La2CoGa10 (I4/mmm)

La2CoGa10 was derived from La2NiGa10 (I4/mmm) by replacing Ni by Co.

How was it computed?
Structure relaxed by r2SCAN in the program VASP. Relaxed separately: PBEsol (VASP), the machine-learned potential MACE-MPA-0 and SOGGA (VASP).

Computing times, on virtual CPUs of a shared Intel Xeon server
Method | k-points | One run
r2SCAN (VASP) | 7×7×7 | 3.4 min on 16 CPUs
PBEsol (VASP) | 7×7×7 | 2.1 min on 8 CPUs
SOGGA (VASP) | 7×7×7 | 3.2 min on 8 CPUs
MACE-MPA-0 | n/a | under 1 s on 1 CPU
One run is the wall time to compute the 13-atom cell from scratch, at fixed geometry with those k-points, plus any analysis of its bands, orbitals and charges, which differs between methods.

The properties listed below are for a state with no moment on Co. SOGGA is a GGA for solids, which keeps the gradient expansion to second order. The density of states is a broadened average over interpolated bands, and can be 20% or more from the value at the Fermi level itself.

Where are the atoms?
data_La2CoGa10
_symmetry_space_group_name_H-M 'I4/mmm'
_symmetry_Int_Tables_number 139
_cell_length_a 4.294
_cell_length_b 4.294
_cell_length_c 26.572
_cell_angle_alpha 90
_cell_angle_beta 90
_cell_angle_gamma 90
loop_
_atom_site_label
_atom_site_fract_x
_atom_site_fract_y
_atom_site_fract_z
Co1 0 0 0
Ga1 0 0.5 0.25
Ga2 0 0 0.3043
Ga3 0 0 0.3962
Ga4 0 0.5 0.0472
La1 0 0 0.1408

What does the calculation predict?
Property | r2SCAN | PBEsol | MACE-MPA-0 | SOGGA
Formation energy (eV/atom) | −0.505 | −0.500 | −0.482 | −0.517
Volume per atom (Å³) | 18.84 | 18.43 | 19.48 | 18.19
Bulk modulus (GPa) | n/a | n/a | 69 | n/a
Density of states within 0.4 eV of E_F (states/eV per atom) | 0.30 | 0.32 | n/a | 0.31

It has no band gap in r2SCAN, and the states at the Fermi level are mainly Ga p and Co d.

What is known of its stability?
At 0 K, MACE-MPA-0 finds no imaginary vibration in a supercell of 52 atoms.